Relaxed structures: SnGeSb4Se8

A uniaxial stress strained SnGeSb4Se8 along [100]. Positive strain is tensile. Indices refer to the conventional cell of the ordered crystal (Cm). The atoms and the rest of the lattice relaxed, so that the only stress is the imposed one.

SnGeSb4Se8 (Cm), unstable to distortion according to a learned potential, relaxed in PBE (VASP):
{"group": "Cm", "cell": {"a": 13.01, "b": 5.784, "c": 11.838, "beta": 113.17}, "sites": [["Ge", "2a", 0.0255, 0, 0.0192], ["Sb", "2a", 0.016, 0.5, 0.2729], ["Sb", "2a", 0.0163, 0.5, 0.7777], ["Sb", "2a", 0.2463, 0.5, 0.1333], ["Sb", "2a", 0.2522, 0.5, 0.6402], ["Se", "2a", 0.2345, 0, 0.0995], ["Se", "2a", 0.2354, 0.5, 0.3534], ["Se", "2a", 0.2363, 0.5, 0.8575], ["Se", "2a", 0.2469, 0, 0.6074], ["Se", "2a", 0.4852, 0.5, 0.2359], ["Se", "2a", 0.4863, 0.5, 0.7498], ["Se", "2a", 0.4993, 0, 0.4919], ["Se", "2a", 0.4998, 0, 0.9971], ["Sn", "2a", 0.0199, 0, 0.5143]]}

SnGeSb4Se8 (Cm), +0.5% uniaxial strain along [100], relaxed in PBE (VASP):
{"group": "Cm", "cell": {"a": 13.074, "b": 5.782, "c": 11.825, "beta": 113.43}, "sites": [["Ge", "2a", 0.026, 0, 0.0186], ["Sb", "2a", 0.0166, 0.5, 0.777], ["Sb", "2a", 0.0166, 0.5, 0.2725], ["Sb", "2a", 0.2463, 0.5, 0.1336], ["Sb", "2a", 0.2519, 0.5, 0.6404], ["Se", "2a", 0.0005, 0.5, 0.997], ["Se", "2a", 0.2343, 0, 0.0997], ["Se", "2a", 0.2353, 0.5, 0.3543], ["Se", "2a", 0.2358, 0.5, 0.858], ["Se", "2a", 0.2465, 0, 0.6076], ["Se", "2a", 0.4847, 0.5, 0.2357], ["Se", "2a", 0.4856, 0.5, 0.7497], ["Se", "2a", 0.4999, 0, 0.492], ["Sn", "2a", 0.0201, 0, 0.5138]]}

SnGeSb4Se8 (Cm), +1% uniaxial strain along [100], relaxed in PBE (VASP):
{"group": "Cm", "cell": {"a": 13.14, "b": 5.782, "c": 11.813, "beta": 113.72}, "sites": [["Ge", "2a", 0.0265, 0, 0.018], ["Sb", "2a", 0.0167, 0.5, 0.7761], ["Sb", "2a", 0.0171, 0.5, 0.2719], ["Sb", "2a", 0.2462, 0.5, 0.1339], ["Sb", "2a", 0.2516, 0.5, 0.6405], ["Se", "2a", 0.0005, 0.5, 0.4921], ["Se", "2a", 0.0013, 0.5, 0.997], ["Se", "2a", 0.2342, 0, 0.1004], ["Se", "2a", 0.2351, 0.5, 0.3551], ["Se", "2a", 0.2353, 0.5, 0.8584], ["Se", "2a", 0.2462, 0, 0.6081], ["Se", "2a", 0.4841, 0.5, 0.2357], ["Se", "2a", 0.4849, 0.5, 0.7497], ["Sn", "2a", 0.0203, 0, 0.5133]]}

SnGeSb4Se8 (Cm), +1.5% uniaxial strain along [100], relaxed in PBE (VASP):
{"group": "Cm", "cell": {"a": 13.205, "b": 5.78, "c": 11.801, "beta": 113.95}, "sites": [["Ge", "2a", 0.027, 0, 0.0175], ["Sb", "2a", 0.017, 0.5, 0.7753], ["Sb", "2a", 0.0177, 0.5, 0.2714], ["Sb", "2a", 0.2459, 0.5, 0.1341], ["Sb", "2a", 0.2512, 0.5, 0.6405], ["Se", "2a", 0.0013, 0.5, 0.4924], ["Se", "2a", 0.0022, 0.5, 0.9971], ["Se", "2a", 0.234, 0, 0.1006], ["Se", "2a", 0.2347, 0.5, 0.8589], ["Se", "2a", 0.2349, 0.5, 0.3557], ["Se", "2a", 0.2458, 0, 0.6085], ["Se", "2a", 0.4835, 0.5, 0.2356], ["Se", "2a", 0.4841, 0.5, 0.7496], ["Sn", "2a", 0.0207, 0, 0.513]]}

SnGeSb4Se8 (Cm), +1.5% uniaxial strain along [100], other dimensions held, relaxed in PBE (VASP):
{"group": "Cm", "cell": {"a": 13.205, "b": 5.784, "c": 11.867, "beta": 113.47}, "sites": [["Ge", "2a", 0.0274, 0, 0.0188], ["Sb", "2a", 0.017, 0.5, 0.7772], ["Sb", "2a", 0.0179, 0.5, 0.2728], ["Sb", "2a", 0.2465, 0.5, 0.1342], ["Sb", "2a", 0.2517, 0.5, 0.641], ["Se", "2a", 0.0018, 0.5, 0.4915], ["Se", "2a", 0.0027, 0.5, 0.9971], ["Se", "2a", 0.2335, 0, 0.1002], ["Se", "2a", 0.2339, 0.5, 0.8571], ["Se", "2a", 0.2342, 0.5, 0.3536], ["Se", "2a", 0.2455, 0, 0.6085], ["Se", "2a", 0.4831, 0.5, 0.235], ["Se", "2a", 0.4835, 0.5, 0.749], ["Sn", "2a", 0.0212, 0, 0.514]]}
